Relaxed structures from a DFT study of Pt on C's site in SiC (F-43m)

They can include metastable forms, forms that only their symmetry keeps from distorting, and reference structures, such as a clean host or a free molecule. Many lattices were held, and may come from another functional.

A supercell with the defect (31 C, 1 Pt and 32 Si atoms, charge +1, net moment 1 μB), relaxed in r2SCAN:
64
Lattice="0 8.7081 0 -8.7081 0 0 0 0 8.7081" pbc="T T T"
C -1.136 3.315 1.044
C -3.259 1.086 1.085
C -5.408 3.289 1.086
C -7.615 5.438 1.085
C -3.271 5.449 1.086
C -5.411 7.59 1.076
C -1.11 7.586 1.086
Pt -7.792 1.261 1.261
Si -4.342 2.175 2.175
Si -6.517 4.366 2.172
Si -2.206 4.384 2.193
Si -8.705 6.521 2.175
Si -4.336 6.515 2.184
Si -2.188 8.695 2.172
Si -6.388 8.566 2.293
Si -0.391 2.57 2.569
C -1.136 1.045 3.314
C -5.408 1.086 3.288
C -7.574 3.315 3.314
C -3.28 3.267 3.267
C -5.436 5.443 3.266
C -1.089 5.458 3.267
C -7.616 7.586 3.288
C -3.265 7.614 3.266
Si -6.517 2.172 4.366
Si -2.206 2.194 4.384
Si -4.356 4.355 4.355
Si -0.015 4.385 4.384
Si -6.518 6.511 4.371
Si -2.177 6.534 4.355
Si -8.702 8.695 4.366
Si -4.332 8.697 4.371
C -7.615 1.086 5.437
C -3.271 1.086 5.449
C -5.436 3.266 5.443
C -7.616 5.449 5.449
C -3.262 5.441 5.44
C -5.435 7.614 5.442
C -1.088 7.614 5.443
C -1.089 3.267 5.458
Si -8.705 2.175 6.52
Si -4.336 2.185 6.514
Si -6.518 4.372 6.51
Si -2.177 4.355 6.534
Si -4.349 6.528 6.527
Si -0.006 6.515 6.514
Si -6.524 8.703 6.517
Si -2.193 8.697 6.51
C -5.411 1.077 7.589
C -1.11 1.086 7.586
C -7.616 3.289 7.586
C -3.265 3.266 7.614
C -5.436 5.442 7.614
C -1.088 5.443 7.614
C -7.607 7.59 7.589
C -3.264 7.614 7.613
Si -6.388 2.294 8.566
Si -0.115 8.566 8.566
Si -2.188 2.172 8.695
Si -8.702 4.366 8.695
Si -4.332 4.372 8.696
Si -6.524 6.518 8.702
Si -2.193 6.511 8.696
Si -4.339 8.703 8.702

A supercell with the defect (107 C, 1 Pt and 108 Si atoms, charge +1, net moment 1 μB), relaxed in r2SCAN:
216
Lattice="0 13.0622 0 -13.0622 0 0 0 0 13.0622" pbc="T T T"
C -1.144 3.32 1.046
C -7.615 1.087 1.087
C -3.268 1.089 1.089
C -9.761 3.294 1.087
C -5.444 3.267 1.087
C -11.974 5.444 1.089
C -7.608 5.455 1.09
C -3.288 5.464 1.086
C -9.794 7.619 1.088
C -5.447 7.624 1.088
C -1.091 7.621 1.087
C -11.972 9.792 1.087
C -7.608 9.785 1.086
C -3.278 9.785 1.09
C -9.762 11.939 1.08
C -1.117 11.938 1.087
C -5.443 11.971 1.088
Pt -12.152 1.268 1.267
Si -8.687 2.178 2.177
Si -4.365 2.18 2.179
Si -10.873 4.376 2.174
Si -6.527 4.359 2.179
Si -2.221 4.398 2.197
Si -8.702 6.537 2.179
Si -4.367 6.544 2.181
Si -0.003 6.542 2.18
Si -10.881 8.703 2.179
Si -6.526 8.704 2.18
Si -2.182 8.704 2.179
Si -8.678 10.855 2.186
Si -4.36 10.88 2.18
Si -0.001 10.865 2.178
Si -6.526 13.058 2.179
Si -2.198 13.051 2.175
Si -10.743 12.921 2.296
Si -0.405 2.581 2.582
C -1.144 1.045 3.321
C -9.761 1.088 3.294
C -5.444 1.086 3.268
C -11.931 3.32 3.321
C -7.616 3.268 3.268
C -3.291 3.271 3.272
C -9.791 5.449 3.268
C -5.447 5.449 3.269
C -1.095 5.467 3.272
C -11.972 7.621 3.268
C -7.617 7.621 3.268
C -3.272 7.624 3.269
C -9.791 9.79 3.27
C -5.444 9.794 3.269
C -1.091 9.793 3.268
C -11.972 11.938 3.294
C -7.613 11.967 3.27
C -3.273 11.968 3.268
Si -10.874 2.175 4.376
Si -6.527 2.18 4.359
Si -2.22 2.195 4.397
Si -8.706 4.357 4.357
Si -4.368 4.363 4.363
Si -0.02 4.398 4.398
Si -10.882 6.537 4.359
Si -6.532 6.534 4.358
Si -2.186 6.546 4.363
Si -8.702 8.703 4.361
Si -4.357 8.709 4.358
Si -0.002 8.704 4.359
Si -10.874 10.854 4.383
Si -6.525 10.879 4.361
Si -2.18 10.883 4.357
Si -13.06 13.051 4.375
Si -8.677 13.051 4.384
Si -4.36 13.06 4.359
C -11.974 1.089 5.445
C -9.791 3.268 5.45
C -5.447 3.269 5.449
C -7.62 5.444 5.445
C -3.269 5.446 5.446
C -9.794 7.62 5.446
C -5.444 7.621 5.445
C -1.092 7.624 5.449
C -7.618 9.795 5.446
C -3.268 9.797 5.445
C -9.792 11.968 5.45
C -5.443 11.971 5.446
C -1.091 11.968 5.45
C -7.608 1.091 5.455
C -3.287 1.087 5.464
C -1.095 3.271 5.468
C -11.971 5.464 5.465
C -11.975 9.785 5.455
Si -8.703 2.18 6.538
Si -4.366 2.18 6.543
Si -0.002 2.18 6.542
Si -10.882 4.359 6.537
Si -6.532 4.358 6.534
Si -2.186 4.363 6.545
Si -8.706 6.533 6.533
Si -4.357 6.534 6.534
Si -0.004 6.544 6.544
Si -10.883 8.703 6.538
Si -6.53 8.707 6.534
Si -2.181 8.709 6.534
Si -8.702 10.879 6.538
Si -4.356 10.883 6.533
Si -0.003 10.88 6.537
Si -10.882 13.059 6.536
Si -6.525 13.059 6.538
Si -2.182 13.06 6.537
C -9.794 1.088 7.62
C -5.446 1.089 7.623
C -1.091 1.086 7.622
C -11.972 3.267 7.621
C -7.617 3.268 7.621
C -3.272 3.269 7.624
C -9.794 5.446 7.621
C -5.444 5.445 7.621
C -1.092 5.449 7.624
C -11.973 7.624 7.624
C -7.619 7.62 7.62
C -3.268 7.621 7.621
C -9.794 9.794 7.621
C -5.443 9.796 7.62
C -1.091 9.794 7.621
C -11.973 11.971 7.62
C -7.617 11.971 7.621
C -3.269 11.971 7.621
Si -10.881 2.179 8.703
Si -6.526 2.18 8.703
Si -2.182 2.18 8.704
Si -8.702 4.361 8.702
Si -4.357 4.358 8.709
Si -0.002 4.359 8.704
Si -10.883 6.538 8.703
Si -6.53 6.534 8.707
Si -2.181 6.534 8.709
Si -8.705 8.708 8.707
Si -4.357 8.707 8.707
Si -0.003 8.704 8.704
Si -10.882 10.881 8.704
Si -6.53 10.882 8.708
Si -2.184 10.879 8.702
Si -8.703 13.06 8.704
Si -4.361 13.059 8.702
Si -0.002 13.058 8.703
C -11.972 1.087 9.792
C -7.608 1.086 9.785
C -3.278 1.091 9.785
C -9.79 3.27 9.79
C -5.444 3.268 9.794
C -1.091 3.268 9.793
C -7.618 5.445 9.795
C -3.268 5.444 9.797
C -11.975 5.455 9.785
C -9.794 7.62 9.794
C -5.443 7.62 9.796
C -1.091 7.621 9.794
C -11.971 9.785 9.785
C -7.619 9.796 9.796
C -3.269 9.795 9.795
C -9.793 11.97 9.792
C -5.444 11.971 9.794
C -1.093 11.967 9.79
Si -8.677 2.185 10.854
Si -4.361 2.18 10.88
Si 0 2.178 10.864
Si -10.874 4.384 10.854
Si -6.525 4.361 10.879
Si -2.18 4.357 10.883
Si -8.702 6.538 10.879
Si -4.356 6.533 10.883
Si -0.002 6.537 10.879
Si -10.882 8.704 10.881
Si -6.53 8.708 10.882
Si -2.184 8.703 10.879
Si -8.705 10.882 10.882
Si -4.361 10.879 10.879
Si -0.008 10.855 10.855
Si -10.881 13.059 10.866
Si -6.527 13.06 10.88
Si -2.207 13.051 10.854
C -9.761 1.081 11.938
C -1.117 1.088 11.938
C -11.972 3.294 11.938
C -11.965 11.939 11.939
C -5.443 1.088 11.971
C -7.613 3.27 11.968
C -3.273 3.268 11.968
C -9.791 5.449 11.968
C -5.444 5.446 11.971
C -1.091 5.449 11.968
C -11.973 7.619 11.971
C -7.617 7.62 11.971
C -3.269 7.62 11.971
C -9.793 9.792 11.97
C -5.444 9.794 11.971
C -1.093 9.79 11.968
C -7.615 11.97 11.97
C -3.273 11.968 11.969
Si -10.743 2.295 12.92
Si -0.119 12.921 12.92
Si -6.526 2.179 13.058
Si -2.199 2.175 13.051
Si -13.059 4.376 13.051
Si -8.677 4.384 13.051
Si -4.36 4.359 13.059
Si -10.882 6.536 13.059
Si -6.526 6.538 13.06
Si -2.182 6.537 13.059
Si -8.704 8.704 13.059
Si -4.361 8.703 13.06
Si -0.002 8.703 13.058
Si -10.882 10.866 13.059
Si -6.527 10.881 13.059
Si -2.206 10.854 13.052
Si -8.688 13.059 13.058
Si -4.359 13.059 13.059

A supercell with the defect (31 C, 1 Pt and 32 Si atoms, charge +1, net moment 1 μB), relaxed in HSE06 with r2SCAN's correction to the forces for the k-mesh:
64
Lattice="0 8.6873 0 -8.6873 0 0 0 0 8.6873" pbc="T T T"
C -1.136 3.307 1.047
C -3.256 1.084 1.086
C -5.401 3.28 1.086
C -7.601 5.426 1.086
C -3.271 5.44 1.085
C -5.404 7.574 1.076
C -1.11 7.571 1.086
Pt -7.8 1.281 1.284
Si -4.336 2.173 2.171
Si -6.504 4.358 2.167
Si -2.21 4.383 2.186
Si -8.686 6.509 2.171
Si -4.331 6.505 2.18
Si -2.184 8.678 2.167
Si -6.381 8.554 2.281
Si -0.415 2.59 2.587
C -1.137 1.045 3.309
C -5.401 1.085 3.282
C -7.562 3.307 3.308
C -3.275 3.26 3.262
C -5.428 5.432 3.261
C -1.09 5.445 3.262
C -7.602 7.571 3.282
C -3.262 7.598 3.261
Si -4.349 4.348 4.346
Si -2.174 6.523 4.346
Si -6.504 2.169 4.356
Si -2.21 2.188 4.382
Si -0.014 4.383 4.382
Si -6.505 6.5 4.361
Si -8.682 8.678 4.356
Si -4.327 8.679 4.361
C -7.601 1.084 5.428
C -3.271 1.083 5.442
C -5.428 3.259 5.433
C -1.09 3.26 5.447
C -7.6 5.44 5.442
C -3.258 5.429 5.43
C -5.427 7.597 5.432
C -1.089 7.598 5.433
Si -8.686 2.173 6.507
Si -4.331 2.182 6.503
Si -2.174 4.348 6.52
Si -6.505 4.363 6.498
Si -4.341 6.515 6.513
Si -0.008 6.505 6.503
Si -6.511 8.684 6.503
Si -2.189 8.679 6.499
C -5.404 1.074 7.576
C -1.11 1.085 7.573
C -7.602 3.28 7.573
C -3.261 3.259 7.6
C -5.427 5.43 7.599
C -1.089 5.432 7.6
C -7.591 7.574 7.576
C -3.26 7.597 7.599
Si -6.382 2.283 8.554
Si -0.109 8.554 8.552
Si -2.184 2.169 8.676
Si -8.682 4.358 8.676
Si -4.326 4.363 8.677
Si -6.511 6.505 8.683
Si -2.189 6.5 8.677
Si -4.332 8.684 8.683

A supercell with the defect (31 C, 1 Pt and 32 Si atoms, charge +1, net moment 1 μB), relaxed in PBEsol with r2SCAN's correction to the forces for the k-mesh:
64
Lattice="0 8.7165 0 -8.7165 0 0 0 0 8.7165" pbc="T T T"
Si -4.359 0.002 0.012
Si -2.2 2.185 0.012
Si -0.016 4.376 0.01
Si -6.548 6.531 0.011
Si -2.21 6.524 0.004
Pt -7.535 1.174 0.997
C -3.284 1.093 1.104
C -5.404 3.333 1.128
C -1.132 3.3 1.095
C -7.642 5.45 1.104
C -3.273 5.459 1.104
C -5.431 7.596 1.096
C -1.144 7.591 1.118
Si -2.204 0.003 2.195
Si -4.358 2.186 2.194
Si -6.548 4.376 2.196
Si -2.209 4.384 2.201
Si -4.346 6.521 2.2
Si -0.016 6.53 2.195
Si -0.171 2.324 2.35
Si -6.404 8.544 2.364
C -5.434 1.098 3.311
C -1.141 1.089 3.32
C -7.633 3.3 3.312
C -3.281 3.274 3.286
C -5.459 5.454 3.285
C -1.106 5.451 3.285
C -7.655 7.591 3.323
C -3.28 7.626 3.286
Si -0.016 0.003 4.383
Si -6.549 2.185 4.379
Si -2.211 2.194 4.39
Si -4.367 4.367 4.366
Si -0.022 4.384 4.388
Si -6.541 6.524 4.389
Si -2.191 6.541 4.37
Si -4.348 8.709 4.39
C -7.641 1.093 5.463
C -3.275 1.092 5.454
C -5.458 3.276 5.452
C -1.107 3.274 5.46
C -7.641 5.459 5.452
C -3.282 5.452 5.461
C -5.46 7.628 5.461
C -1.107 7.626 5.459
Si -6.549 0.002 6.538
Si -4.338 2.202 6.517
Si -0.015 2.186 6.538
Si -6.534 4.397 6.515
Si -2.187 4.367 6.547
Si -4.368 6.546 6.547
Si -0.021 6.521 6.525
Si -2.211 8.709 6.527
C -5.407 1.073 7.586
C -1.132 1.098 7.613
C -7.665 3.333 7.583
C -3.273 3.276 7.637
C -5.457 5.459 7.636
C -1.106 5.454 7.638
C -7.634 7.596 7.611
C -3.282 7.628 7.639
Si -6.247 2.495 8.426
Si -0.185 8.544 8.583
Si -4.336 4.397 8.713

A supercell with the defect (31 C, 1 Pt and 32 Si atoms, charge +1, net moment 1 μB), relaxed in PBEsol with r2SCAN's correction to the forces for the k-mesh:
64
Lattice="0 8.7165 0 -8.7165 0 0 0 0 8.7165" pbc="T T T"
Si -4.355 0.009 0.007
Si -2.2 2.193 0.007
Si -0.012 4.381 0.007
Si -6.544 6.536 0.007
Pt -7.599 1.06 1.062
C -3.28 1.099 1.101
C -5.416 3.322 1.114
C -1.133 3.31 1.092
C -7.638 5.457 1.101
C -3.277 5.454 1.1
C -5.419 7.596 1.089
C -1.145 7.593 1.114
Si -2.2 0.009 2.191
Si -4.355 2.193 2.191
Si -6.544 4.381 2.191
Si -2.208 4.389 2.199
Si -4.341 6.522 2.202
Si -0.012 6.536 2.191
Si -0.171 2.352 2.35
Si -6.338 8.519 2.407
C -5.416 1.112 3.324
C -1.133 1.091 3.312
C -7.63 3.31 3.312
C -3.279 3.28 3.282
C -5.455 5.454 3.283
C -1.103 5.456 3.282
C -7.651 7.593 3.324
C -3.276 7.632 3.283
Si -0.012 0.009 4.379
Si -6.544 2.193 4.379
Si -2.208 2.201 4.387
Si -4.365 4.368 4.366
Si -0.02 4.389 4.387
Si -6.533 6.523 4.392
Si -2.187 6.546 4.366
Si -4.342 8.714 4.392
C -7.638 1.099 5.459
C -3.277 1.098 5.456
C -5.455 3.281 5.456
C -1.103 3.28 5.458
C -7.637 5.454 5.456
C -3.279 5.456 5.458
C -5.455 7.633 5.461
C -1.104 7.632 5.456
Si -6.544 0.009 6.534
Si -4.341 2.203 6.52
Si -0.012 2.193 6.534
Si -6.533 4.394 6.521
Si -2.187 4.368 6.544
Si -4.367 6.548 6.546
Si -0.022 6.522 6.52
Si -2.213 8.714 6.521
C -5.419 1.087 7.598
C -1.145 1.112 7.595
C -7.651 3.322 7.595
C -3.276 3.281 7.634
C -5.455 5.459 7.634
C -1.104 5.454 7.634
C -7.627 7.596 7.598
C -3.282 7.633 7.634
Si -6.338 2.409 8.517
Si -0.228 8.519 8.517
Si -4.342 4.394 8.712
Si -2.213 6.523 8.712
